Relaxed structures: Fe5Al

In Fe5Al, one Fe atom in 20 (next to 8 Fe) was replaced by Mn, Ni or Pt. All runs used one cell of 24 atoms, in which the atoms and the lattice relaxed.

Fe5Al (C2/m), spin-polarized, relaxed in r2SCAN:
{"group": "C2/m", "cell": {"a": 4.006, "b": 11.977, "c": 3.005, "beta": 90.03}, "sites": [["Al", "2d", 0, 0.5, 0.5], ["Fe", "2a", 0, 0, 0], ["Fe", "4g", 0, 0.3283, 0], ["Fe", "4h", 0, 0.1625, 0.5]]}

Fe5Al (started in C2/m), spin-polarized, relaxed in PBEsol:
{"group": "Cmmm", "cell": {"a": 3.948, "b": 11.852, "c": 2.855}, "sites": [["Al", "2c", 0, 0.5, 0.5], ["Fe", "2a", 0, 0, 0], ["Fe", "4i", 0, 0.3275, 0], ["Fe", "4j", 0, 0.1635, 0.5]]}

Mn substituting for Fe (next to 8 Fe) in Fe5Al (C2/m), 1 in 20, spin-polarized, relaxed in r2SCAN:
24
Lattice="2.0002 -5.9742 3.0369 2.0002 5.9742 3.0369 -4.0026 0 6.0754" pbc="T T T"
Fe 0.001 -0.002 3.038
Fe 1.971 2.061 3.012
Fe 2 -2.029 3.066
Fe 2.001 5.926 3.06
Fe 2.001 -4.038 4.523
Al -2.015 0.037 4.549
Fe -0.001 -1.929 4.556
Al 2.013 0.037 4.563
Fe -0.001 1.941 4.556
Fe 2.009 4.011 4.561
Fe 0.027 -3.913 6.043
Fe -2.001 -2.029 6.046
Fe 1.999 -2.049 6.064
Fe -0.002 -0.002 6.074
Fe -1.973 2.061 6.1
Fe 1.971 2.061 6.106
Fe -0.001 3.925 6.085
Mn -2.002 -4.036 7.594
Fe -0.01 -1.963 7.588
Al -2.002 -0.008 7.594
Al 1.999 -0.01 7.593
Fe -0.002 1.936 7.626
Fe -2.002 4.035 7.594
Fe -0.003 -0.048 9.088

Mn substituting for Fe (next to 8 Fe) in Fe5Al (C2/m), 1 in 20, spin-polarized, relaxed in PBEsol:
24
Lattice="1.9713 -5.9268 2.8562 1.9713 5.9268 2.8562 -3.9431 0 5.7127" pbc="T T T"
Fe 0 0.003 0.003
Fe 1.971 -2.043 2.855
Fe 0 0.001 2.859
Fe 1.97 2.046 2.856
Fe 1.972 -3.989 4.283
Fe 0 -1.936 4.284
Al -1.977 0.005 4.285
Al 1.977 0.005 4.284
Fe 0 1.939 4.284
Fe 1.973 3.983 4.287
Fe 0.001 -3.884 5.709
Fe -1.972 -2.043 5.713
Fe 1.972 -2.044 5.711
Fe 0 0.001 5.71
Fe -1.97 2.046 5.713
Fe 1.97 2.043 5.716
Fe -0.001 3.883 5.714
Mn -1.972 -4.001 7.141
Fe -0.002 -1.943 7.138
Al -1.972 0.001 7.141
Al 1.971 -0.002 7.141
Fe -0.001 1.937 7.142
Fe -1.972 3.99 7.141
Fe 0 0.003 8.566

Ni substituting for Fe (next to 8 Fe) in Fe5Al (C2/m), 1 in 20, spin-polarized, relaxed in r2SCAN:
24
Lattice="2.004 -6.0027 2.9921 2.004 6.0027 2.9921 -4.0134 0 5.988" pbc="T T T"
Fe 2.003 -2.049 2.998
Fe 0.003 -0.002 2.982
Fe 1.997 2.06 2.992
Fe 2.006 -4.055 4.482
Fe -0.002 -1.958 4.49
Al -1.988 -0.005 4.481
Al 1.984 -0.005 4.498
Fe -0.002 1.951 4.49
Fe 2.01 4.052 4.484
Fe 0.006 -3.939 5.98
Fe 2.003 -2.066 5.986
Fe -2.007 -2.049 5.982
Fe -0.007 -0.002 5.998
Fe -2.001 2.06 5.988
Fe 1.994 2.063 5.991
Fe -0.003 3.936 5.985
Ni -2.009 -4.034 7.484
Fe -0.01 -1.95 7.487
Al -2.009 0.002 7.484
Al 2.002 -0.002 7.482
Fe -0.006 1.948 7.489
Fe -2.009 4.046 7.484
Fe -0.007 -0.001 8.99
Fe -0.002 -0.001 11.961

Ni substituting for Fe (next to 8 Fe) in Fe5Al (C2/m), 1 in 20, spin-polarized, relaxed in PBEsol:
24
Lattice="1.9753 -5.9264 2.8554 1.9753 5.9264 2.8554 -3.9514 0 5.7113" pbc="T T T"
Fe 0.006 -0.007 2.846
Fe 1.963 2.044 2.843
Fe 1.976 -2.026 2.884
Fe 1.976 -3.994 4.262
Fe 0 -1.934 4.283
Al -1.965 0.014 4.27
Al 1.965 0.014 4.296
Fe 0 1.934 4.283
Fe 1.987 3.978 4.281
Fe 0.011 -3.877 5.696
Fe 1.975 -2.053 5.709
Fe -1.977 -2.026 5.683
Fe -0.007 -0.007 5.72
Fe -1.963 2.044 5.723
Fe 1.964 2.049 5.726
Fe -0.001 3.874 5.713
Ni -1.976 -3.95 7.139
Fe -0.013 -1.948 7.141
Al -1.976 -0.007 7.139
Al 1.975 -0.007 7.139
Fe -1.976 3.984 7.139
Fe -0.001 1.932 7.16
Fe -0.007 -0.015 8.579
Fe -1.97 5.911 8.555

Pt substituting for Fe (next to 8 Fe) in Fe5Al (C2/m), 1 in 20, spin-polarized, relaxed in r2SCAN:
24
Lattice="2.0134 -6.0397 3.02 2.0134 6.0397 3.02 -4.0314 0 6.043" pbc="T T T"
Fe 0.005 0.002 3.011
Fe 1.95 2.082 2.984
Fe 2.016 -2.008 3.059
Fe 2.019 5.949 3.052
Fe 2.017 -4.088 4.504
Fe -0.002 -1.95 4.531
Al -2.008 0.034 4.512
Fe -0.002 1.964 4.531
Fe 2.015 4.062 4.548
Al 2.004 0.034 4.55
Fe 0.062 -3.955 5.988
Fe 2.016 -2.072 6.033
Fe -2.02 -2.008 6.003
Fe -0.006 3.967 6.049
Fe -0.008 0.002 6.051
Fe -1.953 2.082 6.078
Fe 1.948 2.085 6.094
Fe -0.004 -1.977 7.534
Pt -2.017 -4.074 7.553
Al -2.017 0.006 7.553
Al 2.012 -0.016 7.551
Fe -0.007 1.951 7.578
Fe -2.017 4.059 7.553
Fe -0.008 -0.091 9.03

Pt substituting for Fe (next to 8 Fe) in Fe5Al (C2/m), 1 in 20, spin-polarized, relaxed in PBEsol:
24
Lattice="1.976 -5.9215 2.9337 1.976 5.9215 2.9337 -3.9536 0 5.8684" pbc="T T T"
Fe 0.012 -0.003 2.928
Fe 1.907 2.042 2.878
Fe 1.977 -1.967 3.002
Fe 1.987 5.829 2.973
Fe 1.979 -3.992 4.363
Fe -0.001 -1.917 4.401
Al -1.977 0.046 4.372
Al 1.976 0.046 4.43
Fe -0.001 1.941 4.401
Fe 1.982 3.96 4.416
Fe 0.067 -3.871 5.792
Fe -1.978 -1.967 5.799
Fe 1.977 -2.041 5.85
Fe -0.013 -0.003 5.874
Fe -1.908 2.042 5.924
Fe 1.908 2.051 5.943
Fe -0.002 3.88 5.886
Pt -1.977 -3.964 7.335
Fe -0.007 -1.962 7.319
Al -1.977 -0.009 7.335
Al 1.975 -0.031 7.335
Fe -1.977 3.975 7.335
Fe -0.004 1.93 7.372
Fe -0.012 -0.093 8.763
